Monoclinic NbPt3Si2Ge2 from first principles

NbPt3Si2Ge2 was modelled from HfPt3Si2Ge2 (Pm; itself made from PtSi by substitution) by replacing Hf by Nb.

The geometry is from PBE (GPAW, 550 eV cutoff) under symmetry constraints. Values from the machine-learned potential PET-MAD-S 1.6 and SCAN (GPAW) follow a separate relaxation.

Computing times, on virtual CPUs of a shared server
Method | k-points | One run
PBE (GPAW) | 7×11×6 | 2.1 min on 8 CPUs
SCAN (GPAW) | 7×11×6 | 3.5 min on 8 CPUs
PET-MAD-S 1.6 | n/a | under 1 s on 1 CPU
One run is the wall time to compute the 8-atom cell from scratch, at fixed geometry with those k-points, plus any analysis of its bands, orbitals and charges, which differs between methods.

The density of states is a broadened average over interpolated bands, and can be 20% or more from the value at the Fermi level itself.

data_NbPt3Si2Ge2
_symmetry_space_group_name_H-M 'Pm'
_symmetry_Int_Tables_number 6
_cell_length_a 5.766
_cell_length_b 3.597
_cell_length_c 6.368
_cell_angle_alpha 90
_cell_angle_beta 90.17
_cell_angle_gamma 90
loop_
_atom_site_label
_atom_site_fract_x
_atom_site_fract_y
_atom_site_fract_z
Si1 0.3259 0.5 0.9205
Si2 0.8046 0.5 0.5707
Ge1 0.6838 0 0.0865
Ge2 0.1695 0 0.4245
Nb1 0.0092 0 0.8082
Pt1 0.502 0 0.7056
Pt2 0.4971 0.5 0.3058
Pt3 0.008 0.5 0.1781

Method | Formation energy (eV/atom) | Volume per atom (Å³) | Bulk modulus (GPa) | Density of states at E_F (states/eV per atom)
PBE | −0.447 | 16.51 | n/a | 0.57
PET-MAD-S 1.6 | −0.467 | 16.22 | 143 | n/a
SCAN | n/a | 15.86 | n/a | 0.50

It has no band gap in PBE, and the states at the Fermi level are mainly Pt d and Nb d.

At 0 K, PET-MAD-S 1.6 finds no imaginary vibration in a supercell of 64 atoms.